Relaxed structures: SnSiO4

Biaxial strain was applied to SnSiO4 in the (001) plane. Positive strain is tensile. The atoms and the rest of the lattice relaxed, so that the only stress is the imposed one.

SnSiO4 (I41md), -2.4% biaxial strain in the (001) plane, relaxed in r2SCAN (VASP):
{"group": "I4_1md", "cell": {"a": 6.218, "c": 5.983}, "sites": [["O", "8b", 0, 0.3049, 0.2774], ["O", "8b", 0, 0.313, 0.72], ["Si", "4a", 0, 0, 0.2545], ["Sn", "4a", 0, 0, 0.7506]]}

SnSiO4 (I41md), -2.4% biaxial strain in the (001) plane, relaxed in PBEsol (VASP):
{"group": "I4_1md", "cell": {"a": 6.227, "c": 6.004}, "sites": [["O", "8b", 0, 0.3048, 0.2774], ["O", "8b", 0, 0.3131, 0.7202], ["Si", "4a", 0, 0, 0.2539], ["Sn", "4a", 0, 0, 0.7508]]}

SnSiO4 (I41md), -1.2% biaxial strain in the (001) plane, relaxed in r2SCAN (VASP):
{"group": "I4_1md", "cell": {"a": 6.295, "c": 5.94}, "sites": [["O", "8b", 0, 0.3063, 0.2779], ["O", "8b", 0, 0.3131, 0.7199], ["Si", "4a", 0, 0, 0.2543], ["Sn", "4a", 0, 0, 0.7502]]}

SnSiO4 (I41md), -1.2% biaxial strain in the (001) plane, relaxed in PBEsol (VASP):
{"group": "I4_1md", "cell": {"a": 6.304, "c": 5.958}, "sites": [["O", "8b", 0, 0.306, 0.2779], ["O", "8b", 0, 0.3132, 0.72], ["Si", "4a", 0, 0, 0.2537], ["Sn", "4a", 0, 0, 0.7504]]}

SnSiO4 (I41md), +1.2% biaxial strain in the (001) plane, relaxed in r2SCAN (VASP):
{"group": "I4_1md", "cell": {"a": 6.448, "c": 5.864}, "sites": [["O", "8b", 0, 0.3097, 0.2789], ["O", "8b", 0, 0.3138, 0.7195], ["Si", "4a", 0, 0, 0.2538], ["Sn", "4a", 0, 0, 0.7495]]}

SnSiO4 (I41md), +1.2% biaxial strain in the (001) plane, relaxed in PBEsol (VASP):
{"group": "I4_1md", "cell": {"a": 6.457, "c": 5.88}, "sites": [["O", "8b", 0, 0.3092, 0.2788], ["O", "8b", 0, 0.3139, 0.7196], ["Si", "4a", 0, 0, 0.2533], ["Sn", "4a", 0, 0, 0.7497]]}

SnSiO4 (I41md), +2.4% biaxial strain in the (001) plane, relaxed in r2SCAN (VASP):
{"group": "I4_1md", "cell": {"a": 6.524, "c": 5.832}, "sites": [["O", "8b", 0, 0.3117, 0.2794], ["O", "8b", 0, 0.3145, 0.7193], ["Si", "4a", 0, 0, 0.2535], ["Sn", "4a", 0, 0, 0.7491]]}

SnSiO4 (I41md), +2.4% biaxial strain in the (001) plane, relaxed in PBEsol (VASP):
{"group": "I4_1md", "cell": {"a": 6.534, "c": 5.847}, "sites": [["O", "8b", 0, 0.3111, 0.2793], ["O", "8b", 0, 0.3145, 0.7194], ["Si", "4a", 0, 0, 0.2531], ["Sn", "4a", 0, 0, 0.7494]]}

SnSiO4 (I41md), +2.4% biaxial strain in the (001) plane, other dimensions held, relaxed in r2SCAN (VASP):
{"group": "I4_1md", "cell": {"a": 6.524, "c": 5.9}, "sites": [["O", "8b", 0, 0.312, 0.2794], ["O", "8b", 0, 0.3148, 0.7193], ["Si", "4a", 0, 0, 0.2537], ["Sn", "4a", 0, 0, 0.749]]}

SnSiO4 (I41md), +2.4% biaxial strain in the (001) plane, other dimensions held, relaxed in PBEsol (VASP):
{"group": "I4_1md", "cell": {"a": 6.534, "c": 5.917}, "sites": [["O", "8b", 0, 0.3115, 0.2793], ["O", "8b", 0, 0.3148, 0.7194], ["Si", "4a", 0, 0, 0.2533], ["Sn", "4a", 0, 0, 0.7493]]}
